Relaxed structures: Ni2CuAl4

In Ni2CuAl4, every Cu atom was replaced by Ru or Ag. Each began in the structure of Ni2CuAl4, and the atoms and the lattice relaxed within its symmetry.

Ni2CuAl4 (R3m), relaxed in PBEsol (our DFT code):
{"group": "R3m", "cell": {"a": 2.753, "c": 42.389}, "sites": [["Al", "3a", 0, 0, 0.0032], ["Al", "3a", 0, 0, 0.1463], ["Al", "3a", 0, 0, 0.2812], ["Al", "3a", 0, 0, 0.4244], ["Cu", "3a", 0, 0, 0.8594], ["Ni", "3a", 0, 0, 0.5716], ["Ni", "3a", 0, 0, 0.7139]]}

Ni2CuAl4 (R3m), relaxed in BEEF-vdW (VASP):
{"group": "R3m", "cell": {"a": 2.784, "c": 42.99}, "sites": [["Al", "3a", 0, 0, 0.5755], ["Al", "3a", 0, 0, 0.718], ["Al", "3a", 0, 0, 0.8547], ["Al", "3a", 0, 0, 0.997], ["Cu", "3a", 0, 0, 0.1409], ["Ni", "3a", 0, 0, 0.2862], ["Ni", "3a", 0, 0, 0.4277]]}

Ni2CuAl4 (R3m), relaxed in HSE06 (our DFT code):
{"group": "R3m", "cell": {"a": 2.771, "c": 42.55}, "sites": [["Al", "3a", 0, 0, 0.5765], ["Al", "3a", 0, 0, 0.7189], ["Al", "3a", 0, 0, 0.8542], ["Al", "3a", 0, 0, 0.9965], ["Cu", "3a", 0, 0, 0.1404], ["Ni", "3a", 0, 0, 0.2864], ["Ni", "3a", 0, 0, 0.4272]]}

Ni2RuAl4 (R3m), relaxed in PBEsol (our DFT code):
{"group": "R3m", "cell": {"a": 2.761, "c": 42.723}, "sites": [["Al", "3a", 0, 0, 0.5762], ["Al", "3a", 0, 0, 0.7176], ["Al", "3a", 0, 0, 0.8548], ["Al", "3a", 0, 0, 0.9962], ["Ni", "3a", 0, 0, 0.2861], ["Ni", "3a", 0, 0, 0.4276], ["Ru", "3a", 0, 0, 0.1416]]}

Ni2RuAl4 (R3m), relaxed in BEEF-vdW (VASP):
{"group": "R3m", "cell": {"a": 2.792, "c": 43.199}, "sites": [["Al", "3a", 0, 0, 0.5759], ["Al", "3a", 0, 0, 0.7171], ["Al", "3a", 0, 0, 0.8552], ["Al", "3a", 0, 0, 0.9964], ["Ni", "3a", 0, 0, 0.2861], ["Ni", "3a", 0, 0, 0.4272], ["Ru", "3a", 0, 0, 0.1421]]}

Ni2RuAl4 (R3m), relaxed in HSE06 (our DFT code):
{"group": "R3m", "cell": {"a": 2.768, "c": 42.68}, "sites": [["Al", "3a", 0, 0, 0.5764], ["Al", "3a", 0, 0, 0.718], ["Al", "3a", 0, 0, 0.8543], ["Al", "3a", 0, 0, 0.9959], ["Ni", "3a", 0, 0, 0.2862], ["Ni", "3a", 0, 0, 0.427], ["Ru", "3a", 0, 0, 0.1421]]}

Ni2AgAl4 (R3m), relaxed in PBEsol (our DFT code):
{"group": "R3m", "cell": {"a": 2.802, "c": 43.473}, "sites": [["Ag", "3a", 0, 0, 0.8596], ["Al", "3a", 0, 0, 0.004], ["Al", "3a", 0, 0, 0.1418], ["Al", "3a", 0, 0, 0.2836], ["Al", "3a", 0, 0, 0.422], ["Ni", "3a", 0, 0, 0.5759], ["Ni", "3a", 0, 0, 0.7131]]}

Ni2AgAl4 (R3m), relaxed in BEEF-vdW (VASP):
{"group": "R3m", "cell": {"a": 2.838, "c": 44.194}, "sites": [["Ag", "3a", 0, 0, 0.1405], ["Al", "3a", 0, 0, 0.5782], ["Al", "3a", 0, 0, 0.7155], ["Al", "3a", 0, 0, 0.8594], ["Al", "3a", 0, 0, 0.9962], ["Ni", "3a", 0, 0, 0.2871], ["Ni", "3a", 0, 0, 0.4231]]}

Ni2AgAl4 (R3m), relaxed in HSE06 (our DFT code):
{"group": "R3m", "cell": {"a": 2.816, "c": 43.764}, "sites": [["Ag", "3a", 0, 0, 0.1401], ["Al", "3a", 0, 0, 0.579], ["Al", "3a", 0, 0, 0.7164], ["Al", "3a", 0, 0, 0.8585], ["Al", "3a", 0, 0, 0.9959], ["Ni", "3a", 0, 0, 0.2873], ["Ni", "3a", 0, 0, 0.4229]]}

Ni2AgAl4 (R3m), held on the lattice of Ni2CuAl4, relaxed in r2SCAN (our DFT code):
{"group": "R3m", "cell": {"a": 2.748, "c": 42.518}, "sites": [["Ag", "3a", 0, 0, 0.8593], ["Al", "3a", 0, 0, 0.0036], ["Al", "3a", 0, 0, 0.1413], ["Al", "3a", 0, 0, 0.2842], ["Al", "3a", 0, 0, 0.4224], ["Ni", "3a", 0, 0, 0.576], ["Ni", "3a", 0, 0, 0.7131]]}

Ni2AgAl4 (R3m), held on the lattice of Ni2CuAl4, relaxed in PBEsol (our DFT code):
{"group": "R3m", "cell": {"a": 2.753, "c": 42.39}, "sites": [["Ag", "3a", 0, 0, 0.8593], ["Al", "3a", 0, 0, 0.0037], ["Al", "3a", 0, 0, 0.1417], ["Al", "3a", 0, 0, 0.2839], ["Al", "3a", 0, 0, 0.4225], ["Ni", "3a", 0, 0, 0.5757], ["Ni", "3a", 0, 0, 0.7132]]}

Ni2AgAl4 (R3m), held on the lattice of Ni2CuAl4, relaxed in BEEF-vdW (VASP):
{"group": "R3m", "cell": {"a": 2.784, "c": 42.989}, "sites": [["Ag", "3a", 0, 0, 0.1408], ["Al", "3a", 0, 0, 0.5775], ["Al", "3a", 0, 0, 0.7154], ["Al", "3a", 0, 0, 0.8592], ["Al", "3a", 0, 0, 0.9965], ["Ni", "3a", 0, 0, 0.287], ["Ni", "3a", 0, 0, 0.4236]]}

Ni2AgAl4 (R3m), held on the lattice of Ni2CuAl4, relaxed in HSE06 (our DFT code):
{"group": "R3m", "cell": {"a": 2.771, "c": 42.55}, "sites": [["Ag", "3a", 0, 0, 0.8596], ["Al", "3a", 0, 0, 0.0038], ["Al", "3a", 0, 0, 0.1415], ["Al", "3a", 0, 0, 0.2838], ["Al", "3a", 0, 0, 0.4218], ["Ni", "3a", 0, 0, 0.5766], ["Ni", "3a", 0, 0, 0.7129]]}
